Monoclinic Mn4FeGa from first principles

The starting structure is a calculated one from the Alexandria database (agm005799104).

Method
The geometry is from r2SCAN (VASP, 500 eV cutoff) under symmetry constraints. Single-point runs followed with BEEF-vdW (VASP). Values from the machine-learned potential MACE-MPA-0 follow a separate relaxation.

Computing times, on virtual CPUs of a shared Intel Xeon server
Method | k-points | One run
r2SCAN (VASP) | 12×12×8 | not given
r2SCAN (GPAW) | 12×12×8 | 24 min on 8 CPUs
BEEF-vdW (VASP) | 12×12×8 | not given
MACE-MPA-0 | n/a | under 1 s on 1 CPU
PBEsol+DMFT (w2dynamics) | 10×10×6 | not given
One run is the wall time to compute the 6-atom cell from scratch, at fixed geometry with those k-points, plus any analysis of its bands, orbitals and charges, which differs between methods. DMFT's k-points and times are for primitive cells, which can have fewer atoms, and one run covers its bands and all the iterations of its loop.

r2SCAN tends to overstate a metal's moments. The formation energy's elemental references include antiferromagnetic fcc Mn. BEEF-vdW is a GGA with nonlocal correlation for dispersion forces, fitted with surface chemistry in mind. The density of states is a broadened average over interpolated bands, and can be 20% or more from the value at the Fermi level itself. Bulk Mn4FeGa was computed with parallel spins. At its relaxed geometry under PBEsol, one antiparallel start ends about 25 meV per magnetic atom higher, and no other order was tried. That test may not hold for r2SCAN, which finds much larger moments.

Properties
Formation energy (eV/atom): r2SCAN gives 0.004, MACE-MPA-0 gives −0.028
Spin moment per atom (μB): r2SCAN gives 2.84, BEEF-vdW gives 2.55
Volume per atom (Å³): r2SCAN gives 14.12, MACE-MPA-0 gives 11.81
Bulk modulus (GPa): MACE-MPA-0 gives 121
Density of states at E_F (states/eV per atom): r2SCAN gives 0.69, BEEF-vdW gives 1.10

It has no band gap in r2SCAN, and the states at the Fermi level are mainly Mn d. Dynamical mean-field theory (PBEsol+DMFT in w2dynamics; U = 6.6 eV and J = 0.82 eV on Fe d; U = 6 eV and J = 0.76 eV on Mn d) describes the paramagnet at 600 K. Such results depend on U and J. The paramagnet is a bad metal, in which d electrons of Mn scatter too strongly to form quasiparticles, so it has no mass enhancement. It has unscreened d moments of up to 3.3 μB.

Stability
At 0 K, MACE-MPA-0 finds no imaginary vibration in a supercell of 48 atoms.

Structure
The crystal is monoclinic (C2/m). Its primitive cell in POSCAR format:
Mn4FeGa
1.0
4.3714 -1.8617 -0.0602
4.3714 1.8617 -0.0602
-1.8824 0 5.2307
Mn Fe Ga
4 1 1
Direct
0.3401 0.3401 0.1672
0.6599 0.6599 0.8328
0.332 0.332 0.6718
0.668 0.668 0.3282
0 0 0
0 0 0.5